Relaxed structures: PtSi

Films of PtSi with (100) faces were cut to different thicknesses. Each has the bulk's composition, and bare surfaces. The in-plane lattice was held at the bulk's, and all atoms relaxed.

The (100) surface of PtSi (Pnma), 14.0 Å film, relaxed in PBEsol (VASP):
20
Lattice="3.6077 0 0 0 5.913 0 0 0 26.151" pbc="T T F"
Si 2.706 3.511 6.58
Pt 0.902 4.831 7.426
Pt 2.706 1.292 7.567
Si 0.902 2.544 8.379
Si 2.706 5.389 9.183
Pt 0.902 4.033 10.288
Pt 2.706 1.774 10.359
Si 0.902 0.434 11.215
Si 2.706 3.447 12.094
Pt 2.706 1.128 13.09
Pt 0.902 4.785 13.061
Si 0.902 2.466 14.057
Si 2.706 5.479 14.936
Pt 0.902 4.139 15.792
Pt 2.706 1.88 15.863
Si 0.902 0.524 16.968
Si 2.706 3.369 17.772
Pt 0.902 4.621 18.584
Pt 2.706 1.082 18.725
Si 0.902 2.402 19.571

The (100) surface of PtSi (Pnma), 16.8 Å film, relaxed in PBEsol (VASP):
24
Lattice="3.6077 0 0 0 5.913 0 0 0 28.9434" pbc="T T F"
Si 2.706 3.473 6.588
Pt 0.902 4.8 7.425
Pt 2.706 1.265 7.582
Si 0.902 2.523 8.387
Si 2.706 5.368 9.186
Pt 0.902 4.023 10.293
Pt 2.706 1.763 10.365
Si 0.902 0.423 11.216
Si 2.706 3.452 12.079
Pt 2.706 1.134 13.101
Pt 0.902 4.791 13.087
Si 0.902 2.464 14.052
Si 2.706 5.421 14.892
Pt 0.902 4.09 15.842
Pt 2.706 1.834 15.857
Si 0.902 0.495 16.865
Si 2.706 3.379 17.728
Pt 0.902 4.72 18.579
Pt 2.706 1.066 18.65
Si 0.902 2.411 19.758
Si 2.706 5.48 20.556
Pt 0.902 4.222 21.362
Pt 2.706 1.843 21.518
Si 0.902 0.516 22.355
